Relaxed structures: TiTaNb

One point defect at a time was put into TiTaNb: Ta-on-Nb antisite; Ta vacancy. The perfect cell has 27 atoms. Its lattice was held, and the atoms relaxed.

TiTaNb (P3m1), relaxed in r2SCAN:
{"group": "P3m1", "cell": {"a": 4.639, "c": 2.847}, "sites": [["Nb", "1c", "2/3", "1/3", 0.6664], ["Ta", "1b", "1/3", "2/3", 0.3957], ["Ti", "1a", 0, 0, 0.9998]]}

A neutral Ta-on-Nb antisite in TiTaNb (P3m1), 27-atom cell, relaxed in r2SCAN:
{"group": "R3m", "cell": {"a": 13.917, "c": 8.541}, "sites": [["Nb", "3a", 0, 0, 0.1121], ["Nb", "3a", 0, 0, 0.4425], ["Nb", "18c", 0.0004, 0.3334, 0.1111], ["Ta", "3a", 0, 0, 0.7772], ["Ta", "9b", 0.2216, 0.1108, 0.0197], ["Ta", "9b", 0.2218, 0.4435, 0.354], ["Ta", "9b", 0.2221, 0.4442, 0.0203], ["Ti", "9b", 0.1103, 0.5551, 0.5553], ["Ti", "9b", 0.1105, 0.2209, 0.557], ["Ti", "9b", 0.1111, 0.5555, 0.8894]]}

A neutral Ta-on-Nb antisite in TiTaNb (P3m1), 27-atom cell, relaxed in PBEsol:
{"group": "R3m", "cell": {"a": 13.778, "c": 8.477}, "sites": [["Nb", "3a", 0, 0, 0.1128], ["Nb", "3a", 0, 0, 0.444], ["Nb", "18c", 0.0004, 0.3334, 0.1119], ["Ta", "3a", 0, 0, 0.7781], ["Ta", "9b", 0.2216, 0.1108, 0.0188], ["Ta", "9b", 0.2218, 0.4435, 0.3529], ["Ta", "9b", 0.2222, 0.4443, 0.0193], ["Ti", "9b", 0.1102, 0.5551, 0.5556], ["Ti", "9b", 0.1106, 0.2212, 0.5571], ["Ti", "9b", 0.1111, 0.2222, 0.2228]]}

A neutral Ta vacancy in TiTaNb (P3m1), 27-atom cell, relaxed in r2SCAN:
{"group": "R3m", "cell": {"a": 13.917, "c": 8.541}, "sites": [["Nb", "9b", 0.099, 0.1979, 0.6595], ["Nb", "9b", 0.1096, 0.5548, 0.9946], ["Nb", "9b", 0.1106, 0.2213, 0.9975], ["Ta", "3a", 0, 0, 0.2487], ["Ta", "3a", 0, 0, 0.8925], ["Ta", "18c", 0.0038, 0.3369, 0.243], ["Ti", "9b", 0.2161, 0.108, 0.4472], ["Ti", "9b", 0.2174, 0.4348, 0.4554], ["Ti", "9b", 0.2209, 0.1104, 0.1162]]}

A neutral Ta vacancy in TiTaNb (P3m1), 27-atom cell, relaxed in PBEsol:
{"group": "R3m", "cell": {"a": 13.778, "c": 8.477}, "sites": [["Nb", "9b", 0.1005, 0.201, 0.9935], ["Nb", "9b", 0.1091, 0.5545, 0.3289], ["Nb", "9b", 0.1105, 0.2209, 0.3325], ["Ta", "3a", 0, 0, 0.2282], ["Ta", "3a", 0, 0, 0.5822], ["Ta", "18c", 0.0001, 0.3309, 0.9071], ["Ti", "9b", 0.216, 0.108, 0.7811], ["Ti", "9b", 0.2178, 0.4356, 0.7898], ["Ti", "9b", 0.2211, 0.1105, 0.449]]}
